Relaxed structures: WO3

In WO3, a fraction x of the O atoms was replaced by Se. Every composition used one cell of 8 atoms with 6 of these sites, and the atoms and the lattice relaxed.

W2SeO5 (I4/mmm), unstable to distortion according to a learned potential, relaxed in PBEsol (our DFT code):
{"group": "I4/mmm", "cell": {"a": 5.333, "c": 8.786}, "sites": [["O", "2b", 0, 0, 0.5], ["O", "8f", 0.25, 0.25, 0.25], ["Se", "2a", 0, 0, 0], ["W", "4e", 0, 0, 0.2779]]}

W2SeO5 (I4/mmm), unstable to distortion according to a learned potential, relaxed in HSE06 (our DFT code):
{"group": "I4/mmm", "cell": {"a": 5.317, "c": 8.76}, "sites": [["O", "2b", 0, 0, 0.5], ["O", "8f", 0.25, 0.25, 0.25], ["Se", "2a", 0, 0, 0], ["W", "4e", 0, 0, 0.2764]]}

WSe2O (P4/mmm), relaxed in r2SCAN (our DFT code):
{"group": "P4/mmm", "cell": {"a": 4.948, "c": 3.765}, "sites": [["O", "1b", 0, 0, 0.5], ["Se", "2f", 0, 0.5, 0], ["W", "1a", 0, 0, 0]]}

WSe2O (P4/mmm), relaxed in PBEsol (our DFT code):
{"group": "P4/mmm", "cell": {"a": 4.925, "c": 3.762}, "sites": [["O", "1b", 0, 0, 0.5], ["Se", "2f", 0, 0.5, 0], ["W", "1a", 0, 0, 0]]}

WSe2O (P4/mmm), relaxed in LDA (VASP):
{"group": "P4/mmm", "cell": {"a": 4.897, "c": 3.756}, "sites": [["O", "1b", 0, 0, 0.5], ["Se", "2f", 0, 0.5, 0], ["W", "1a", 0, 0, 0]]}

WSe2O (P4/mmm), relaxed in HSE06 (our DFT code):
{"group": "P4/mmm", "cell": {"a": 4.926, "c": 3.753}, "sites": [["O", "1b", 0, 0, 0.5], ["Se", "2f", 0, 0.5, 0], ["W", "1a", 0, 0, 0]]}

W2Se5O (I4/mmm), unstable to distortion according to a learned potential, relaxed in PBEsol (our DFT code):
{"group": "I4/mmm", "cell": {"a": 6.952, "c": 8.564}, "sites": [["O", "2a", 0, 0, 0], ["Se", "2b", 0, 0, 0.5], ["Se", "8f", 0.25, 0.25, 0.25], ["W", "4e", 0, 0, 0.2227]]}

W2Se5O (I4/mmm), unstable to distortion according to a learned potential, relaxed in HSE06 (our DFT code):
{"group": "I4/mmm", "cell": {"a": 6.966, "c": 8.535}, "sites": [["O", "2a", 0, 0, 0], ["Se", "2b", 0, 0, 0.5], ["Se", "8f", 0.25, 0.25, 0.25], ["W", "4e", 0, 0, 0.2233]]}

WSe3 (Pm-3m), relaxed in LDA (VASP):
{"group": "Pm-3m", "cell": {"a": 4.864}, "sites": [["Se", "3d", 0, 0, 0.5], ["W", "1a", 0, 0, 0]]}

WSe3 (Pm-3m), relaxed in HSE06 (our DFT code):
{"group": "Pm-3m", "cell": {"a": 4.893}, "sites": [["Se", "3d", 0, 0, 0.5], ["W", "1a", 0, 0, 0]]}
